Relaxed structures: TaN

The outermost plane of Ta on both faces of a (11-20) film of TaN was replaced by V, Nb or Mo. The film has 14 atoms in its cell. They relaxed, at the in-plane lattice that an earlier step gave it.

A (11-20) film of TaN, about 10 Å thick, relaxed in PBE (VASP):
14
Lattice="2.8999 0 0 0 5.1131 0 0 0 21.8529" pbc="T T F"
Ta 1.45 2.666 6.586
N 0 4.137 6.649
Ta 1.45 5.107 7.939
N 0 1.691 7.954
Ta 1.45 2.563 9.449
N 0 4.277 9.461
Ta 1.45 0.015 10.926
N 0 1.713 10.926
Ta 1.45 2.563 12.404
N 0 4.277 12.392
N 0 1.691 13.899
Ta 1.45 5.107 13.914
N 0 4.137 15.204
Ta 1.45 2.666 15.266

A (11-20) film of TaN, about 10 Å thick, with V for the outermost Ta, spin-polarized, relaxed in PBE (VASP):
14
Lattice="2.8999 0 0 0 5.1131 0 0 0 21.6794" pbc="T T F"
N 0 4.07 6.616
V 1.45 2.726 6.68
Ta 1.45 0.002 7.833
N 0 1.694 7.894
Ta 1.45 2.558 9.367
N 0 4.283 9.372
Ta 1.45 0.01 10.84
N 0 1.708 10.84
Ta 1.45 2.558 12.312
N 0 4.283 12.307
Ta 1.45 0.002 13.846
N 0 1.694 13.785
V 1.45 2.726 14.999
N 0 4.07 15.063

A (11-20) film of TaN, about 10 Å thick, with Nb for the outermost Ta, relaxed in PBE (VASP):
14
Lattice="2.8999 0 0 0 5.1131 0 0 0 21.6794" pbc="T T F"
Nb 1.45 2.668 6.494
N 0 4.149 6.572
N 0 1.686 7.886
Ta 1.45 5.11 7.855
Ta 1.45 2.558 9.358
N 0 4.272 9.374
Ta 1.45 0.011 10.84
N 0 1.712 10.84
Ta 1.45 2.558 12.321
N 0 4.272 12.305
N 0 1.686 13.793
Ta 1.45 5.11 13.824
N 0 4.149 15.107
Nb 1.45 2.668 15.185

A (11-20) film of TaN, about 10 Å thick, with Mo for the outermost Ta, relaxed in PBE (VASP):
14
Lattice="2.8999 0 0 0 5.1131 0 0 0 21.6794" pbc="T T F"
Mo 1.45 2.664 6.617
N 0 4.107 6.573
Ta 1.45 0.012 7.825
N 0 1.679 7.927
Ta 1.45 2.571 9.363
N 0 4.285 9.372
Ta 1.45 0.023 10.84
N 0 1.722 10.84
Ta 1.45 2.571 12.317
N 0 4.285 12.307
N 0 1.679 13.753
Ta 1.45 0.012 13.854
Mo 1.45 2.664 15.063
N 0 4.107 15.106
